Relaxed structures: H6AlO4Cl

In H6AlO4Cl, one Cl atom in 4 was replaced by S, Se or I. All runs used one cell of 48 atoms, in which the atoms and the lattice relaxed.

S substituting for Cl in H6AlO4Cl (C2/c), 1 in 4, spin-polarized, relaxed in PBEsol (VASP):
{"group": "C2", "cell": {"a": 9.062, "b": 12.978, "c": 8.675, "beta": 108.95}, "sites": [["Al", "2a", 0, 0.3203, 0], ["Al", "2b", 0, 0.8264, 0.5], ["Al", "4c", 0.2473, 0.4267, 0.2496], ["Cl", "2a", 0, 0.7149, 0], ["Cl", "4c", 0.2475, 0.5369, 0.7492], ["H", "4c", 0.0142, 0.7262, 0.2477], ["H", "4c", 0.017, 0.2167, 0.7483], ["H", "4c", 0.0423, 0.9556, 0.2928], ["H", "4c", 0.0474, 0.4494, 0.7939], ["H", "4c", 0.0776, 0.6566, 0.6647], ["H", "4c", 0.0783, 0.1527, 0.1606], ["H", "4c", 0.1659, 0.5949, 0.0825], ["H", "4c", 0.1973, 0.1042, 0.5985], ["H", "4c", 0.2044, 0.7979, 0.9562], ["H", "4c", 0.208, 0.2905, 0.4493], ["H", "4c", 0.2326, 0.5274, 0.5023], ["H", "4c", 0.2372, 0.0275, 0.0022], ["O", "4c", 0.0042, 0.711, 0.3562], ["O", "4c", 0.0062, 0.2049, 0.8588], ["O", "4c", 0.0323, 0.4121, 0.1751], ["O", "4c", 0.0366, 0.9183, 0.675], ["O", "4c", 0.2156, 0.8376, 0.5714], ["O", "4c", 0.2158, 0.3334, 0.0772], ["O", "4c", 0.2352, 0.5421, 0.3907], ["O", "4c", 0.2493, 0.5416, 0.105], ["S", "2b", 0, 0.2105, 0.5]]}

Se substituting for Cl in H6AlO4Cl (C2/c), 1 in 4, spin-polarized, relaxed in PBEsol (VASP):
{"group": "C2", "cell": {"a": 9.128, "b": 12.989, "c": 8.753, "beta": 109.52}, "sites": [["Al", "2a", 0, 0.3186, 0], ["Al", "2b", 0, 0.8283, 0.5], ["Al", "4c", 0.2456, 0.4265, 0.249], ["Cl", "2a", 0, 0.716, 0], ["Cl", "4c", 0.246, 0.537, 0.7493], ["H", "4c", 0.0134, 0.7282, 0.249], ["H", "4c", 0.0185, 0.2152, 0.7537], ["H", "4c", 0.0393, 0.9577, 0.2935], ["H", "4c", 0.0475, 0.4475, 0.796], ["H", "4c", 0.0775, 0.6582, 0.6651], ["H", "4c", 0.0785, 0.1514, 0.159], ["H", "4c", 0.1626, 0.5952, 0.0814], ["H", "4c", 0.2053, 0.7986, 0.9551], ["H", "4c", 0.208, 0.1042, 0.6015], ["H", "4c", 0.211, 0.2905, 0.4479], ["H", "4c", 0.2277, 0.5253, 0.4996], ["H", "4c", 0.2399, 0.0281, 0.001], ["O", "4c", 0.0036, 0.7129, 0.3564], ["O", "4c", 0.007, 0.2028, 0.8625], ["O", "4c", 0.0316, 0.4098, 0.174], ["O", "4c", 0.0385, 0.9206, 0.6739], ["O", "4c", 0.2142, 0.8387, 0.5718], ["O", "4c", 0.2153, 0.3323, 0.0794], ["O", "4c", 0.228, 0.5406, 0.3883], ["O", "4c", 0.2451, 0.5413, 0.1046], ["Se", "2b", 0, 0.2121, 0.5]]}

I substituting for Cl in H6AlO4Cl (C2/c), 1 in 4, relaxed in PBEsol (VASP):
{"group": "C2", "cell": {"a": 9.341, "b": 13.06, "c": 8.893, "beta": 111.17}, "sites": [["Al", "2a", 0, 0.3191, 0], ["Al", "2b", 0, 0.8274, 0.5], ["Al", "4c", 0.2479, 0.4265, 0.2464], ["Cl", "2a", 0, 0.7135, 0], ["Cl", "4c", 0.2451, 0.5382, 0.7485], ["H", "4c", 0.0146, 0.7256, 0.2531], ["H", "4c", 0.0167, 0.2166, 0.7618], ["H", "4c", 0.0373, 0.9556, 0.2939], ["H", "4c", 0.0402, 0.447, 0.7981], ["H", "4c", 0.0781, 0.6584, 0.6651], ["H", "4c", 0.0831, 0.152, 0.1609], ["H", "4c", 0.1627, 0.5944, 0.0805], ["H", "4c", 0.1886, 0.0945, 0.5919], ["H", "4c", 0.2098, 0.7978, 0.9542], ["H", "4c", 0.2142, 0.301, 0.4528], ["H", "4c", 0.2261, 0.5234, 0.4924], ["H", "4c", 0.2409, 0.0291, 0], ["I", "2b", 0, 0.2285, 0.5], ["O", "4c", 0.0029, 0.2025, 0.8655], ["O", "4c", 0.0032, 0.7121, 0.358], ["O", "4c", 0.0364, 0.4102, 0.1719], ["O", "4c", 0.0387, 0.9198, 0.6737], ["O", "4c", 0.2095, 0.8375, 0.5787], ["O", "4c", 0.213, 0.333, 0.0769], ["O", "4c", 0.2331, 0.5392, 0.3861], ["O", "4c", 0.2451, 0.5414, 0.1041]]}
